Relaxed structures: FeIr3

Biaxial strain was applied to FeIr3 in the (111) plane. Positive strain is tensile. The atoms and the rest of the lattice relaxed, so that the only stress is the imposed one.

FeIr3 (Pm-3m), spin-polarized, relaxed in PBEsol (VASP):
{"group": "Pm-3m", "cell": {"a": 3.769}, "sites": [["Fe", "1a", 0, 0, 0], ["Ir", "3c", 0, 0.5, 0.5]]}

FeIr3 (Pm-3m), +0.75% biaxial strain in the (111) plane, spin-polarized, relaxed in PBEsol (VASP):
{"group": "C2/m", "cell": {"a": 5.332, "b": 5.37, "c": 3.783, "beta": 90.6}, "sites": [["Fe", "2a", 0, 0, 0], ["Ir", "2b", 0, 0.5, 0], ["Ir", "4f", 0.25, 0.25, 0.5]]}

FeIr3 (Pm-3m), +1.5% biaxial strain in the (111) plane, spin-polarized, relaxed in PBEsol (VASP):
{"group": "C2/m", "cell": {"a": 5.335, "b": 5.409, "c": 3.796, "beta": 91.19}, "sites": [["Fe", "2a", 0, 0, 0], ["Ir", "2b", 0, 0.5, 0], ["Ir", "4f", 0.25, 0.25, 0.5]]}

FeIr3 (Pm-3m), +2.25% biaxial strain in the (111) plane, spin-polarized, relaxed in PBEsol (VASP):
{"group": "C2/m", "cell": {"a": 5.338, "b": 5.449, "c": 3.81, "beta": 91.79}, "sites": [["Fe", "2a", 0, 0, 0], ["Ir", "2b", 0, 0.5, 0], ["Ir", "4f", 0.25, 0.25, 0.5]]}

FeIr3 (Pm-3m), +2.25% biaxial strain in the (111) plane, other dimensions held, spin-polarized, relaxed in PBEsol (VASP):
{"group": "R-3m", "cell": {"a": 5.45, "c": 6.527}, "sites": [["Fe", "3a", 0, 0, 0], ["Ir", "9e", 0, 0.5, 0]]}
